Relaxed structures: AlGaAs2

The Ga and Al atoms of AlGaAs2 were arranged in different patterns on the sites that they share. All patterns used one cell of 12 atoms with 6 of these sites, and the atoms and the lattice relaxed.

AlGaAs2 (Cm), Cm order with 44% unlike pairs, relaxed in PBEsol (GPAW):
{"group": "Cm", "cell": {"a": 14.914, "b": 4.015, "c": 9.578, "beta": 105.84}, "sites": [["Al", "2a", 0.0557, 0.5, 0.1119], ["Al", "2a", 0.2778, 0, 0.0555], ["Al", "2a", 0.4442, 0.5, 0.3885], ["As", "2a", 0.0968, 0, 0.5694], ["As", "2a", 0.1528, 0, 0.1797], ["As", "2a", 0.2641, 0.5, 0.9034], ["As", "2a", 0.3195, 0.5, 0.5132], ["As", "2a", 0.4309, 0, 0.2362], ["As", "2a", 0.4862, 0, 0.8477], ["Ga", "2a", 0.1109, 0.5, 0.7226], ["Ga", "2a", 0.2217, 0, 0.4452], ["Ga", "2a", 0.3884, 0.5, 0.7776]]}

AlGaAs2 (Cm), Cm order with 56% unlike pairs, relaxed in PBEsol (GPAW):
{"group": "Cm", "cell": {"a": 14.914, "b": 4.015, "c": 9.579, "beta": 105.84}, "sites": [["Al", "2a", 0.0555, 0.5, 0.1104], ["Al", "2a", 0.1102, 0.5, 0.7212], ["Al", "2a", 0.222, 0, 0.4441], ["As", "2a", 0.0976, 0, 0.5693], ["As", "2a", 0.1524, 0, 0.1801], ["As", "2a", 0.2632, 0.5, 0.9021], ["As", "2a", 0.3187, 0.5, 0.5133], ["As", "2a", 0.4311, 0, 0.2357], ["As", "2a", 0.4861, 0, 0.8466], ["Ga", "2a", 0.2776, 0, 0.0558], ["Ga", "2a", 0.3883, 0.5, 0.7779], ["Ga", "2a", 0.4437, 0.5, 0.389]]}

AlGaAs2 (Cm), Cm order with 50% unlike pairs, relaxed in PBEsol (GPAW):
{"group": "Cm", "cell": {"a": 14.915, "b": 4.016, "c": 9.577, "beta": 105.84}, "sites": [["Al", "2a", 0.222, 0, 0.4445], ["Al", "2a", 0.2774, 0, 0.0548], ["Al", "2a", 0.4443, 0.5, 0.3887], ["As", "2a", 0.0972, 0, 0.5687], ["As", "2a", 0.153, 0, 0.18], ["As", "2a", 0.2637, 0.5, 0.903], ["As", "2a", 0.3191, 0.5, 0.5123], ["As", "2a", 0.4302, 0, 0.2362], ["As", "2a", 0.4857, 0, 0.8468], ["Ga", "2a", 0.055, 0.5, 0.1111], ["Ga", "2a", 0.1106, 0.5, 0.7222], ["Ga", "2a", 0.3881, 0.5, 0.7773]]}
